Relaxed structures: RhCuAl3

In RhCuAl3, every Al atom was replaced by In, Sn or Pt. Each began in the structure of RhCuAl3, and the atoms and the lattice relaxed within its symmetry.

RhCuAl3 (I4mm), unstable to distortion according to a learned potential, relaxed in BEEF-vdW (VASP):
{"group": "I4mm", "cell": {"a": 3.2, "c": 13.868}, "sites": [["Al", "2a", 0, 0, 0.4056], ["Al", "2a", 0, 0, 0.5992], ["Al", "2a", 0, 0, 0.7953], ["Cu", "2a", 0, 0, 0.2038], ["Rh", "2a", 0, 0, 0.996]]}

RhCuIn3 (I4mm), unstable to distortion according to a learned potential, relaxed in PBEsol (Quantum ESPRESSO):
{"group": "I4mm", "cell": {"a": 3.192, "c": 17.661}, "sites": [["Cu", "2a", 0, 0, 0.1873], ["In", "2a", 0, 0, 0.4183], ["In", "2a", 0, 0, 0.5997], ["In", "2a", 0, 0, 0.7834], ["Rh", "2a", 0, 0, 0.0112]]}

RhCuIn3 (I4mm), unstable to distortion according to a learned potential, relaxed in BEEF-vdW (VASP):
{"group": "I4mm", "cell": {"a": 3.286, "c": 18.365}, "sites": [["Cu", "2a", 0, 0, 0.1857], ["In", "2a", 0, 0, 0.4201], ["In", "2a", 0, 0, 0.5987], ["In", "2a", 0, 0, 0.7835], ["Rh", "2a", 0, 0, 0.012]]}

RhCuSn3 (I4mm), relaxed in PBEsol (Quantum ESPRESSO):
{"group": "I4mm", "cell": {"a": 3.236, "c": 18.491}, "sites": [["Cu", "2a", 0, 0, 0.185], ["Rh", "2a", 0, 0, 0.017], ["Sn", "2a", 0, 0, 0.424], ["Sn", "2a", 0, 0, 0.5974], ["Sn", "2a", 0, 0, 0.7767]]}

RhCuSn3 (I4mm), relaxed in BEEF-vdW (VASP):
{"group": "I4mm", "cell": {"a": 3.329, "c": 19.063}, "sites": [["Cu", "2a", 0, 0, 0.1841], ["Rh", "2a", 0, 0, 0.0187], ["Sn", "2a", 0, 0, 0.4269], ["Sn", "2a", 0, 0, 0.5965], ["Sn", "2a", 0, 0, 0.7737]]}

RhCuPt3 (I4mm), relaxed in PBEsol (Quantum ESPRESSO):
{"group": "I4mm", "cell": {"a": 3.258, "c": 13.403}, "sites": [["Cu", "2a", 0, 0, 0.1995], ["Pt", "2a", 0, 0, 0.4025], ["Pt", "2a", 0, 0, 0.602], ["Pt", "2a", 0, 0, 0.7969], ["Rh", "2a", 0, 0, 0.9991]]}

RhCuPt3 (I4mm), relaxed in BEEF-vdW (VASP):
{"group": "I4mm", "cell": {"a": 3.321, "c": 13.727}, "sites": [["Cu", "2a", 0, 0, 0.1996], ["Pt", "2a", 0, 0, 0.4029], ["Pt", "2a", 0, 0, 0.6017], ["Pt", "2a", 0, 0, 0.7968], ["Rh", "2a", 0, 0, 0.9991]]}

RhCuSn3 (I4mm), held on the lattice of RhCuAl3, relaxed in r2SCAN (VASP):
{"group": "I4mm", "cell": {"a": 3.146, "c": 13.841}, "sites": [["Cu", "2a", 0, 0, 0.1998], ["Rh", "2a", 0, 0, 0.0046], ["Sn", "2a", 0, 0, 0.4056], ["Sn", "2a", 0, 0, 0.6011], ["Sn", "2a", 0, 0, 0.7888]]}

RhCuSn3 (I4mm), held on the lattice of RhCuAl3, relaxed in PBEsol (Quantum ESPRESSO):
{"group": "I4mm", "cell": {"a": 3.159, "c": 13.717}, "sites": [["Cu", "2a", 0, 0, 0.2004], ["Rh", "2a", 0, 0, 0.004], ["Sn", "2a", 0, 0, 0.4053], ["Sn", "2a", 0, 0, 0.601], ["Sn", "2a", 0, 0, 0.7894]]}

RhCuSn3 (I4mm), held on the lattice of RhCuAl3, relaxed in BEEF-vdW (VASP):
{"group": "I4mm", "cell": {"a": 3.2, "c": 13.867}, "sites": [["Cu", "2a", 0, 0, 0.2001], ["Rh", "2a", 0, 0, 0.0038], ["Sn", "2a", 0, 0, 0.4052], ["Sn", "2a", 0, 0, 0.6009], ["Sn", "2a", 0, 0, 0.7899]]}
